Trigonal Ti6ZrMoC4 from first principles

This crystal was modelled from Ti6NbMoC4 (R3m; itself made from Ti2C by substitution) by replacing Nb by Zr.

The DFT code relaxed the cell in PBEsol, with the DFT code's soft PAW datasets, plane waves to 420 eV, Gaussian smearing of 0.1 eV. A copy was also relaxed with the hybrid HSE06.

Computing times, on virtual CPUs of a shared Intel Xeon server
Method | k-points | One run
PBEsol | 6×6×6 | 81 s on 1 CPU
r2SCAN | 6×6×6 | 2.6 min on 1 CPU
HSE06 | 6×6×6 | 2.3 min on 6 CPUs
HSE03+SOC | 6×6×6 | 9.9 min on 16 CPUs
One run is the wall time to compute the 12-atom cell from scratch, at fixed geometry with those k-points, plus any analysis of its bands, orbitals and charges, which differs between methods.

The formation energy's elemental references include diamond-cubic C. The resistivity is only the part that phonons cause in a perfect, ordered crystal, by the Boltzmann equation with harmonic phonons and no thermal expansion. In tests, half of 74 compounds measured 1.1 to 2 times r2SCAN's value, or 1.2 to 2.1 times PBEsol's, in part from their defects. A quarter measured more, carbides often several times as much, and a few about a third less than was computed. With a mean free path under about 3 nm a real metal's resistivity begins to saturate. That is left out, and may be why PBEsol puts titanium's and vanadium's about 25% high. Vanadium's is 60% high in r2SCAN, which makes its coupling too strong. The mean over directions is the inverse of the mean conductivity, and is near a polycrystal's value. HSE06 tends to make a metal's bands too wide and its moments too large, so a GGA is often nearer to measurement.

The crystal is trigonal (R3m). Its primitive cell in extended XYZ format, in Å:
12
Lattice="3.0477 1.7596 4.9401 -3.0477 1.7596 4.9401 0 -3.5192 4.9401" pbc="T T T"
C 0 -1.798 4.291
C 1.557 0.899 4.291
C -1.557 0.899 4.291
C 0 0 1.844
Ti -1.587 -0.916 10.473
Ti 0 1.832 10.473
Ti 1.587 -0.916 10.473
Ti 0 -1.846 8.058
Ti 1.599 0.923 8.058
Ti -1.599 0.923 8.058
Zr 0 0 5.6
Mo 0 0 13.013

At 0 K, PBEsol finds no imaginary vibration in a supercell of 96 atoms.

Property | PBEsol | HSE06
Formation energy (eV/atom) | −0.631 | −0.681
Volume per atom (Å³) | 13.25 | 13.34
Resistivity from phonons at 300 K (mean over directions), in μΩ cm | 93.6 | n/a
Bulk modulus (GPa) | 151 | n/a

It has no band gap in PBEsol, and the states at the Fermi level are mainly Ti d. It has none in HSE06 or HSE03+SOC either. r2SCAN in a DFT program disagrees on the resistivity from phonons at 300 K (mean over directions), giving 117.6 μΩ cm.